Relaxed structures: Cr2OTeCl2

In Cr2OTeCl2, every Cr atom was replaced by Ti or V. Each began in the structure of Cr2OTeCl2, and the atoms and the lattice relaxed within its symmetry.

Ti2OTeCl2 (Pmm2), held on the lattice of Cr2OTeCl2, spin-polarized, relaxed in rev-vdW-DF2 (VASP):
{"group": "Pmm2", "cell": {"a": 3.158, "b": 5.62, "c": 7.555}, "sites": [["Cl", "1a", 0, 0, 0.685], ["Cl", "1d", 0.5, 0.5, 0.351], ["O", "1a", 0, 0, 0.0799], ["Te", "1d", 0.5, 0.5, 0.8232], ["Ti", "1b", 0, 0.5, 0.1176], ["Ti", "1c", 0.5, 0, 0.9432]]}
